Relaxed structures: RhPd3

Films of RhPd3 with (100) faces were cut to different thicknesses. Each has the bulk's composition, and bare surfaces. The in-plane lattice was held at the bulk's, and all atoms relaxed.

RhPd3 (I4/mmm), spin-polarized, relaxed in PBEsol:
{"group": "I4/mmm", "cell": {"a": 3.855, "c": 7.699}, "sites": [["Pd", "2b", 0, 0, 0.5], ["Pd", "4d", 0, 0.5, 0.25], ["Rh", "2a", 0, 0, 0]]}

The (100) surface of RhPd3 (I4/mmm), 3.9 Å film, spin-polarized, relaxed in PBEsol:
8
Lattice="7.6991 0 0 0 3.8548 0 0 0 14.9274" pbc="T T F"
Pd 0 1.927 6.377
Pd 2.04 0 6.53
Pd 5.659 0 6.53
Rh 3.85 1.927 6.768
Rh 0 0 8.16
Pd 1.809 1.927 8.397
Pd 5.89 1.927 8.397
Pd 3.85 0 8.551

The (100) surface of RhPd3 (I4/mmm), 5.8 Å film, spin-polarized, relaxed in PBEsol:
12
Lattice="7.6991 0 0 0 3.8548 0 0 0 16.8549" pbc="T T F"
Pd 1.96 0 6.509
Pd 5.739 0 6.509
Pd 0 1.927 6.552
Rh 3.85 1.927 6.614
Rh 0 0 8.427
Pd 3.85 0 8.427
Pd 1.922 1.927 8.427
Pd 5.777 1.927 8.427
Rh 3.85 1.927 10.241
Pd 1.96 0 10.346
Pd 5.739 0 10.346
Pd 0 1.927 10.303

The (100) surface of RhPd3 (I4/mmm), 7.7 Å film, spin-polarized, relaxed in PBEsol:
16
Lattice="7.6991 0 0 0 3.8548 0 0 0 18.7823" pbc="T T F"
Pd 1.981 0 6.511
Pd 5.718 0 6.511
Pd 0 1.927 6.526
Rh 3.85 1.927 6.649
Rh 0 0 8.394
Pd 1.921 1.927 8.422
Pd 5.778 1.927 8.422
Pd 3.85 0 8.489
Pd 0 1.927 10.293
Pd 1.928 0 10.36
Pd 5.771 0 10.36
Rh 3.85 1.927 10.388
Rh 0 0 12.134
Pd 3.85 0 12.256
Pd 1.868 1.927 12.272
Pd 5.831 1.927 12.272
